Monoclinic AgPd2CrO4 from first principles

The starting structure is that of Ag3VO4 (C2/c), with V replaced by Cr, and the Ag on one of its sites replaced by Pd.

VASP relaxed the atoms and the lattice in PBE+U, with PBE PAW potentials (O, Cr_pv, Pd, Ag), a 520 eV cutoff, Gaussian smearing of 0.05 eV, U = 3.7 eV on Cr d and 5×5×3 k-points along the computed cell's own vectors. r2SCAN was run once at that geometry, with no U, from the same starting spins. Its potential for Cr has the 3p shell in the core. The spins are collinear and spin–orbit coupling is left out, so no moment has an orbital part. An atom's moment is the part within a sphere round it, so the atoms' moments needn't add up to the cell's. In a test, such moments on V to Ni lay typically 0.2 to 0.4 μB from measured ordered moments. In a test, a search of spin orders like the one below ended with antiparallel spins for three in four known antiferromagnets, and with parallel ones for seven in eight ferromagnets.

Computing times, on virtual CPUs of a shared server
Method | k-points | Work | Runs | Total CPU time
PBE+U (VASP) | 5×5×3 | 1 cell of 16 atoms, relaxed | 6 | 2.4 h
r2SCAN (VASP) | 5×5×3 | 1 cell of 16 atoms, fixed geometry | 1 | 39 min
A total includes any relaxation, mostly from another method's geometry, and further runs for band edges, spin states, other properties or references, whose cells and meshes can differ.

In a metal, r2SCAN tends to overstate moments. The PBE+U formation energy is against the pure elements, each relaxed by the same method but with no U on Cr. It includes the fitted corrections of Wang et al. (2021) that the Materials Project uses: −0.687 eV for each O and −1.999 eV for each Cr. In a test on known compounds, such values lay typically 0.05 eV per atom from measured enthalpies, and over 0.18 in one case of ten. It doesn't show whether the crystal is stable against other compounds.

The crystal is monoclinic (C2/c). Its 16-atom cell in POSCAR format:
AgPd2CrO4
1.0
4.904 -2.494 0.0417
4.904 2.494 0.0417
-4.1719 0 8.7336
O Cr Pd Ag
8 2 4 2
Direct
0.5837 0.1244 0.782
0.8756 0.4163 0.718
0.4163 0.8756 0.218
0.1244 0.5837 0.282
0.5586 0.2429 0.0894
0.4414 0.7571 0.9106
0.7571 0.4414 0.4106
0.2429 0.5586 0.5894
0.4488 0.5512 0.25
0.5512 0.4488 0.75
0.7978 0.6504 0.0885
0.6504 0.7978 0.5885
0.2022 0.3496 0.9115
0.3496 0.2022 0.4115
0 0 0
0 0 0.5

Spin moments in μB, in the same order of atoms:
PBE+U: −0.09 −0.09 −0.09 −0.09 −0.12 −0.12 −0.12 −0.12 1.94 1.94 −0.17 −0.17 −0.17 −0.17 −0.13 −0.13
r2SCAN: −0.06 −0.06 −0.06 −0.06 −0.08 −0.08 −0.08 −0.08 1.54 1.54 −0.09 −0.09 −0.09 −0.09 −0.09 −0.09

Net spin moment of the 16-atom cell: PBE+U gives 2.06 μB, r2SCAN gives 1.99 μB
Formation energy: PBE+U gives −0.978 eV/atom
Volume: PBE+U gives 13.41 Å³ per atom

In PBE+U the state given has parallel spins, and no gap or one of under 0.1 eV. Its spins started with sizes of 4 μB on Cr. The crystal was first relaxed from a start with parallel spins, and one other pattern of signs was then tried at that geometry. The first state is the one given. The other had antiparallel spins that cancel, and lay 21 meV per atom of Cr above it. An order that wasn't tried may lie lower. The relaxation kept the symmetry of the atoms and their starting spins. Any distortions of under 0.02 Å were then averaged out.